Relaxed structures: SrPt3

One point defect at a time was put into SrPt3: Sr vacancy (20-fold site); Sr vacancy (16-fold site); Pt vacancy (site 3 of 3). The perfect cell has 36 atoms. Its lattice was held, and the atoms relaxed.

SrPt3 (R-3m), relaxed in r2SCAN:
{"group": "R-3m", "cell": {"a": 5.487, "c": 26.611}, "sites": [["Pt", "3b", 0, 0, 0.5], ["Pt", "6c", 0, 0, 0.3319], ["Pt", "18h", 0.0017, 0.5008, 0.9172], ["Sr", "3a", 0, 0, 0], ["Sr", "6c", 0, 0, 0.1409]]}

SrPt3 (R-3m), relaxed in PBEsol:
{"group": "R-3m", "cell": {"a": 5.442, "c": 26.452}, "sites": [["Pt", "3b", 0, 0, 0.5], ["Pt", "6c", 0, 0, 0.3321], ["Pt", "18h", 0.0017, 0.5008, 0.9172], ["Sr", "3a", 0, 0, 0], ["Sr", "6c", 0, 0, 0.141]]}

SrPt3 (R-3m), relaxed in r2SCAN+D3(BJ)-ATM:
{"group": "R-3m", "cell": {"a": 5.471, "c": 26.546}, "sites": [["Pt", "3b", 0, 0, 0.5], ["Pt", "6c", 0, 0, 0.3319], ["Pt", "18h", 0.0018, 0.5009, 0.9172], ["Sr", "3a", 0, 0, 0], ["Sr", "6c", 0, 0, 0.1409]]}

A neutral Sr vacancy (20-fold site) in SrPt3 (R-3m), 36-atom cell, relaxed in r2SCAN:
{"group": "C2/m", "cell": {"a": 9.503, "b": 16.461, "c": 9.419, "beta": 109.65}, "sites": [["Pt", "2d", 0, 0.5, 0.5], ["Pt", "4h", 0, 0.1686, 0.5], ["Pt", "4i", 0.081, 0.5, 0.2409], ["Pt", "4i", 0.1873, 0.5, 0.0077], ["Pt", "8j", 0.0842, 0.1687, 0.2493], ["Pt", "8j", 0.159, 0.1562, 0.0042], ["Pt", "8j", 0.1643, 0.4158, 0.751], ["Pt", "8j", 0.1687, 0.0839, 0.7471], ["Pt", "8j", 0.171, 0.2506, 0.7632], ["Sr", "4g", 0, 0.333, 0], ["Sr", "4i", 0.1338, 0, 0.4034], ["Sr", "8j", 0.1414, 0.3338, 0.4231]]}

A neutral Sr vacancy (20-fold site) in SrPt3 (R-3m), 36-atom cell, relaxed in PBEsol:
{"group": "C2/m", "cell": {"a": 9.426, "b": 16.327, "c": 9.36, "beta": 109.61}, "sites": [["Pt", "2d", 0, 0.5, 0.5], ["Pt", "4h", 0, 0.1689, 0.5], ["Pt", "4i", 0.0806, 0.5, 0.2403], ["Pt", "4i", 0.1872, 0.5, 0.0067], ["Pt", "8j", 0.0845, 0.1685, 0.25], ["Pt", "8j", 0.1585, 0.1561, 0.0034], ["Pt", "8j", 0.1646, 0.4159, 0.7505], ["Pt", "8j", 0.1682, 0.0837, 0.7467], ["Pt", "8j", 0.1712, 0.2505, 0.7637], ["Sr", "4g", 0, 0.333, 0], ["Sr", "4i", 0.135, 0, 0.4062], ["Sr", "8j", 0.1413, 0.3337, 0.4232]]}

A neutral Sr vacancy (20-fold site) in SrPt3 (R-3m), 36-atom cell, relaxed in r2SCAN+D3(BJ)-ATM:
{"group": "C2/m", "cell": {"a": 9.476, "b": 16.413, "c": 9.396, "beta": 109.64}, "sites": [["Pt", "2d", 0, 0.5, 0.5], ["Pt", "4h", 0, 0.1688, 0.5], ["Pt", "4i", 0.081, 0.5, 0.241], ["Pt", "4i", 0.1874, 0.5, 0.0076], ["Pt", "8j", 0.0844, 0.1687, 0.2497], ["Pt", "8j", 0.1588, 0.1561, 0.004], ["Pt", "8j", 0.1644, 0.4158, 0.7507], ["Pt", "8j", 0.1685, 0.0838, 0.7468], ["Pt", "8j", 0.171, 0.2506, 0.7632], ["Sr", "4g", 0, 0.333, 0], ["Sr", "4i", 0.1342, 0, 0.4041], ["Sr", "8j", 0.1414, 0.3337, 0.4232]]}

A neutral Sr vacancy (16-fold site) in SrPt3 (R-3m), 36-atom cell, relaxed in r2SCAN:
35
Lattice="0 -3.1678 8.8702 8.2303 4.7517 0 -8.2303 4.7517 0" pbc="T T T"
Pt -2.744 1.569 0.04
Pt 2.744 1.569 0.04
Pt 0 6.366 0.043
Sr 0 0.008 0.243
Pt -4.105 2.364 2.188
Pt -1.37 2.372 2.201
Pt 1.37 2.372 2.201
Pt 4.105 2.364 2.188
Pt -5.487 4.745 2.203
Pt 5.487 4.745 2.203
Pt 0 4.779 2.19
Pt -1.37 7.142 2.212
Pt 1.37 7.142 2.212
Sr -2.742 4.751 3.758
Sr 2.742 4.751 3.758
Pt -5.45 3.144 4.431
Pt 5.45 3.144 4.431
Pt 0 3.214 4.423
Sr -2.551 1.472 5.022
Sr 2.551 1.472 5.022
Sr 0 6.546 5.062
Pt -1.381 -0.794 6.715
Pt 1.381 -0.794 6.715
Pt -5.45 1.57 6.658
Pt 0 1.597 6.709
Pt 5.45 1.57 6.658
Pt -4.087 3.936 6.655
Pt 4.087 3.936 6.655
Pt -1.365 3.995 6.653
Pt 1.365 3.995 6.653
Pt 0 0.007 8.846
Pt -2.734 4.749 8.818
Pt 2.734 4.749 8.818
Sr -2.743 1.581 8.861
Sr 2.743 1.581 8.861

A neutral Sr vacancy (16-fold site) in SrPt3 (R-3m), 36-atom cell, relaxed in PBEsol:
35
Lattice="0.0001 -3.1421 8.8173 8.1633 4.7131 0 -8.1635 4.7134 0" pbc="T T T"
Pt -2.719 1.559 0.033
Pt 2.719 1.559 0.033
Pt 0 6.309 0.035
Sr 0 0.006 0.223
Pt -4.072 2.346 2.176
Pt -1.358 2.35 2.191
Pt 1.358 2.35 2.191
Pt 4.072 2.346 2.176
Pt -5.446 4.709 2.192
Pt 0 4.736 2.179
Pt 5.446 4.709 2.192
Pt -1.357 7.083 2.199
Pt 1.357 7.083 2.199
Sr -2.72 4.713 3.737
Sr 2.72 4.713 3.737
Pt -5.412 3.122 4.404
Pt 5.412 3.122 4.405
Pt 0 3.181 4.399
Sr -2.547 1.47 4.996
Sr 2.547 1.47 4.996
Sr 0 6.476 5.031
Pt -5.411 1.559 6.619
Pt 5.411 1.559 6.619
Pt -4.058 3.908 6.618
Pt 4.058 3.908 6.618
Pt -1.356 3.958 6.615
Pt 1.356 3.958 6.615
Pt -1.366 -0.787 6.664
Pt 1.367 -0.787 6.664
Pt 0 1.58 6.661
Pt 0 0.003 8.797
Sr -2.721 1.569 8.812
Sr 2.721 1.569 8.812
Pt -2.712 4.712 8.775
Pt 2.712 4.712 8.775

A neutral Sr vacancy (16-fold site) in SrPt3 (R-3m), 36-atom cell, relaxed in r2SCAN+D3(BJ)-ATM:
35
Lattice="0 -3.1587 8.8488 8.2065 4.738 0 -8.2065 4.738 0" pbc="T T T"
Pt -2.733 1.567 0.039
Pt 2.733 1.567 0.039
Pt 0 6.344 0.041
Sr 0 0.006 0.236
Pt -4.093 2.357 2.184
Pt -1.365 2.363 2.2
Pt 1.365 2.363 2.2
Pt 4.093 2.357 2.184
Pt -5.474 4.733 2.2
Pt 5.474 4.733 2.2
Pt 0 4.764 2.187
Pt -1.364 7.122 2.209
Pt 1.364 7.122 2.209
Sr -2.734 4.738 3.749
Sr 2.734 4.738 3.749
Pt -5.438 3.137 4.42
Pt 5.438 3.137 4.42
Pt 0 3.201 4.414
Sr -2.55 1.471 5.012
Sr 2.55 1.471 5.012
Sr 0 6.521 5.05
Pt -5.435 1.565 6.64
Pt 5.435 1.565 6.64
Pt -4.075 3.925 6.638
Pt 4.075 3.925 6.638
Pt -1.362 3.983 6.636
Pt 1.362 3.983 6.636
Pt -1.375 -0.791 6.693
Pt 1.375 -0.791 6.693
Pt 0 1.59 6.688
Pt 0 0.005 8.825
Sr -2.735 1.577 8.841
Sr 2.735 1.577 8.841
Pt -2.726 4.736 8.799
Pt 2.726 4.736 8.799

A neutral Pt vacancy (site 3 of 3) in SrPt3 (R-3m), 36-atom cell, relaxed in r2SCAN:
35
Lattice="0 -3.1678 8.8702 8.2303 4.7517 0 -8.2303 4.7517 0" pbc="T T T"
Pt 2.736 1.583 0.045
Sr 2.72 4.735 0.034
Sr -2.734 4.785 0.039
Pt 0.008 6.333 0.034
Sr 0.019 9.485 0.007
Pt -4.114 2.369 2.192
Pt -1.392 2.364 2.189
Pt 1.379 2.371 2.217
Pt 4.112 2.378 2.232
Pt -5.475 4.751 2.176
Pt 0.006 4.753 2.22
Pt 5.483 4.768 2.199
Pt -1.357 7.129 2.156
Pt 1.387 7.124 2.173
Sr 0.023 0.014 3.746
Sr -2.754 4.729 3.76
Sr 2.736 4.758 3.757
Pt 5.563 3.141 4.438
Pt -5.486 3.176 4.431
Pt -0.023 3.154 4.444
Sr 0.014 6.329 5.085
Sr -2.797 1.495 5.203
Sr 2.793 1.668 5.185
Pt -1.348 -0.841 6.658
Pt 1.384 -0.728 6.66
Pt -5.565 1.583 6.69
Pt -0.015 1.578 6.677
Pt 5.534 1.597 6.654
Pt -1.424 3.92 6.673
Pt -4.125 3.973 6.674
Pt 1.339 4.025 6.681
Pt 2.855 4.694 8.732
Pt -2.795 -1.546 8.845
Pt -0.028 -0.033 8.832
Pt 5.464 0.05 8.826

A neutral Pt vacancy (site 3 of 3) in SrPt3 (R-3m), 36-atom cell, relaxed in PBEsol:
35
Lattice="0.0001 -3.1421 8.8173 8.1633 4.7131 0 -8.1635 4.7134 0" pbc="T T T"
Pt 2.717 1.576 0.036
Sr -2.713 4.745 0.039
Sr 2.696 4.699 0.036
Pt 0.004 6.28 0.028
Sr 0.018 9.409 0.007
Pt -1.347 7.072 2.147
Pt -4.078 2.349 2.179
Pt -1.379 2.345 2.179
Pt 1.367 2.35 2.202
Pt 4.077 2.358 2.219
Pt -5.431 4.712 2.159
Pt 0.006 4.715 2.205
Pt 5.438 4.729 2.188
Pt 1.376 7.065 2.157
Sr 0.023 0.012 3.726
Sr -2.731 4.692 3.739
Sr 2.714 4.719 3.739
Pt -5.44 3.149 4.403
Pt -0.021 3.129 4.417
Pt 5.518 3.115 4.411
Sr 2.768 1.65 5.149
Sr 0.014 6.278 5.051
Sr -2.771 1.486 5.166
Pt -1.34 -0.831 6.617
Pt 1.369 -0.728 6.62
Pt -5.518 1.57 6.65
Pt -0.014 1.565 6.636
Pt 5.486 1.584 6.612
Pt -4.09 3.939 6.632
Pt -1.409 3.894 6.633
Pt 1.328 3.992 6.641
Pt 2.827 4.659 8.695
Pt -0.027 -0.03 8.786
Pt 5.416 0.048 8.781
Pt 5.396 3.175 8.788

A neutral Pt vacancy (site 3 of 3) in SrPt3 (R-3m), 36-atom cell, relaxed in r2SCAN+D3(BJ)-ATM:
35
Lattice="0 -3.1587 8.8488 8.2065 4.738 0 -8.2065 4.738 0" pbc="T T T"
Pt 2.728 1.576 0.043
Sr 2.71 4.716 0.034
Sr -2.724 4.775 0.039
Pt 0.01 6.318 0.033
Sr 0.02 9.458 0.007
Pt -4.101 2.362 2.194
Pt -1.389 2.356 2.185
Pt 1.375 2.362 2.212
Pt 4.099 2.37 2.228
Pt -5.46 4.736 2.171
Pt 0.005 4.741 2.216
Pt 5.467 4.756 2.194
Pt -1.353 7.11 2.153
Pt 1.383 7.104 2.169
Sr 0.022 0.014 3.738
Sr -2.746 4.717 3.753
Sr 2.728 4.743 3.752
Pt -0.024 3.145 4.433
Pt 5.543 3.135 4.428
Pt -5.47 3.167 4.421
Sr 0.013 6.312 5.071
Sr -2.79 1.491 5.191
Sr 2.784 1.663 5.171
Pt -1.347 -0.836 6.641
Pt 1.378 -0.728 6.642
Pt 5.514 1.594 6.636
Pt -5.545 1.574 6.672
Pt -0.016 1.573 6.66
Pt -1.42 3.911 6.654
Pt -4.112 3.962 6.657
Pt 1.341 4.011 6.661
Pt 2.863 4.669 8.705
Pt -0.03 -0.033 8.812
Pt 5.45 0.052 8.806
Pt 5.409 3.203 8.821
